Relaxed structures: Mo3Si

In Mo3Si, every Mo atom was replaced by Mn or Os. Each began in the structure of Mo3Si, and the atoms and the lattice relaxed within its symmetry.

Mo3Si (Fm-3m), relaxed in PBEsol (GPAW):
{"group": "Fm-3m", "cell": {"a": 6.14}, "sites": [["Mo", "4b", 0, 0, 0.5], ["Mo", "8c", 0.25, 0.25, 0.25], ["Si", "4a", 0, 0, 0]]}

Mo3Si (Fm-3m), relaxed in MS2 (GPAW):
{"group": "Fm-3m", "cell": {"a": 6.159}, "sites": [["Mo", "4b", 0, 0, 0.5], ["Mo", "8c", 0.25, 0.25, 0.25], ["Si", "4a", 0, 0, 0]]}

Os3Si (Fm-3m), unstable to distortion according to a learned potential, relaxed in PBE (VASP):
{"group": "Fm-3m", "cell": {"a": 6.095}, "sites": [["Os", "4b", 0, 0, 0.5], ["Os", "8c", 0.25, 0.25, 0.25], ["Si", "4a", 0, 0, 0]]}

Os3Si (Fm-3m), unstable to distortion according to a learned potential, relaxed in MS2 (GPAW):
{"group": "Fm-3m", "cell": {"a": 6.018}, "sites": [["Os", "4b", 0, 0, 0.5], ["Os", "8c", 0.25, 0.25, 0.25], ["Si", "4a", 0, 0, 0]]}

Os3Si (Fm-3m), held on the lattice of Mo3Si, spin-polarized, relaxed in PBE (VASP):
{"group": "Fm-3m", "cell": {"a": 6.202}, "sites": [["Os", "4b", 0, 0, 0.5], ["Os", "8c", 0.25, 0.25, 0.25], ["Si", "4a", 0, 0, 0]]}

Os3Si (Fm-3m), held on the lattice of Mo3Si, spin-polarized, relaxed in PBEsol (GPAW):
{"group": "Fm-3m", "cell": {"a": 6.14}, "sites": [["Os", "4b", 0, 0, 0.5], ["Os", "8c", 0.25, 0.25, 0.25], ["Si", "4a", 0, 0, 0]]}
